Monoclinic MgPdAuZn5 from first principles

MgPdAuZn5 was built from MgPd2Zn5 (Immm) by replacing 50% of the Pd by Au in an ordered pattern.

We optimised the atoms and lattice with plane-wave r2SCAN in our DFT code, keeping the symmetry. For comparison we relaxed it with the hybrid HSE06 (our DFT code) and the machine-learned potential PET-MAD-S 1.6.

Computing times, on virtual CPUs of a shared AMD EPYC server
Method | k-points | One run
r2SCAN (our DFT code) | 6×5×5 | 2.9 min on 1 CPU
r2SCAN (VASP) | 6×5×5 | not given
r2SCAN+SOC (our DFT code) | 6×5×5 | 2 min on 4 CPUs
HSE12s+SOC (our DFT code) | 6×5×5 | 6.8 min on 16 CPUs
HSE06 (our DFT code) | 6×5×5 | 3 min on 12 CPUs
PET-MAD-S 1.6 | n/a | under 1 s on 1 CPU
One run is the wall time to compute the 16-atom cell from scratch, at fixed geometry with those k-points, plus any analysis of its bands, orbitals and charges, which differs between methods.

HSE06 tends to make a metal's bands too wide and its moments too large, so a GGA is often nearer to measurement. The density of states is a broadened average over interpolated bands, and can be 20% or more from the value at the Fermi level itself.

The crystal is monoclinic (C2/m). Its primitive cell in extended XYZ format, in Å:
16
Lattice="5.8351 0 -0.0029 1.4612 -4.2644 -4.9736 1.4612 4.2644 -4.9736" pbc="T T T"
Mg 0 0 0
Mg 2.918 0 -0.001
Zn 4.379 0 -4.975
Zn 1.461 0 -4.974
Zn 2.893 1.88 -6.299
Zn 5.877 1.842 -6.303
Zn 5.864 -1.88 -3.651
Zn 2.88 -1.842 -3.647
Zn 5.877 -1.842 -6.303
Zn 2.893 -1.88 -6.299
Zn 2.88 1.842 -3.647
Zn 5.864 1.88 -3.651
Au 4.384 0 -7.635
Au 4.374 0 -2.315
Pd 7.304 0 -7.614
Pd 1.454 0 -2.336

Formation energy (eV/atom): r2SCAN gives −0.265, HSE06 gives −0.308, PET-MAD-S 1.6 gives −0.290
Volume per atom (Å³): r2SCAN gives 15.47, HSE06 gives 15.90, PET-MAD-S 1.6 gives 15.52
Bulk modulus (GPa): PET-MAD-S 1.6 gives 86
Density of states within 0.4 eV of E_F (states/eV per atom): r2SCAN gives 0.29, HSE06 gives 0.26

It has no band gap in r2SCAN. It has none in HSE12s+SOC or HSE06 either.

At 0 K, PET-MAD-S 1.6 finds no imaginary vibration at the zone centre.